MgY2In (Fm-3m)

MgY2In was modelled from MgSc2In (Fm-3m) by replacing Sc by Y.

Method
We optimised the atoms and lattice with plane-wave r2SCAN in VASP, keeping the symmetry. For comparison we relaxed it with PBEsol (VASP) and the machine-learned potential PET-OMAD-S.

Computing times, on virtual CPUs of a shared Intel Xeon server
Method | k-points | One run
r2SCAN (VASP) | 9×9×9 | not given
PBEsol (VASP) | 9×9×9 | not given
SCAN (GPAW) | 9×9×9 | 2.9 min on 2 CPUs
r2SCAN-L (VASP) | 9×9×9 | not given
HSE06 (VASP) | 8×8×8 | not given
PET-OMAD-S | n/a | under 1 s on 1 CPU
One run is the wall time to compute the 4-atom cell from scratch, at fixed geometry with those k-points, plus any analysis of its bands, orbitals and charges, which differs between methods. HSE06 (VASP) takes its exact exchange from every second k-point along each axis.

The thermal expansion is from quasi-harmonic theory to first order, for the perfect crystal. Against 74 measured crystals, r2SCAN's mean coefficient was typically 10% off, and one time in ten 30% or more. PBEsol's was no worse, at 9% and 21%. The phonons were computed in supercells, with k-meshes of their own and a smearing of 0.3 eV. The learned potential's expansion is only a rough guide: typically 10% off PBEsol's, and at times a third or more. A metal's electrons add a small part, which the learned potential leaves out. The heat capacity is that of harmonic phonons and any free electrons at the static lattice, with the work of expansion. Against 65 measured crystals, the heat capacity in r2SCAN or PBEsol was typically 1.5% off, and one time in ten 5% or more.

Properties
Property | r2SCAN | PBEsol | PET-OMAD-S
Formation energy (eV/atom) | −0.440 | −0.385 | −0.372
Volume per atom (Å³) | 26.55 | 25.57 | 25.67
Mean linear thermal expansion coefficient at 300 K (10⁻⁶/K) | 12.2 | 12.8 | 15.4
Heat capacity at constant pressure at 300 K (J/(K·mol of atoms)) | 24.8 | 24.8 | 24.5

It has no band gap in r2SCAN, and the states at the Fermi level are mainly Y d. It has none in HSE06 either.

Stability
At 0 K, r2SCAN finds no imaginary vibration at the zone centre.

Structure
{"space_group": "Fm-3m (No. 225)", "abc_angstrom": [7.517, 7.517, 7.517], "angles": [90, 90, 90], "sites": [["Mg", "4a", 0, 0, 0], ["Y", "8c", 0.25, 0.25, 0.25], ["In", "4b", 0, 0, 0.5]]}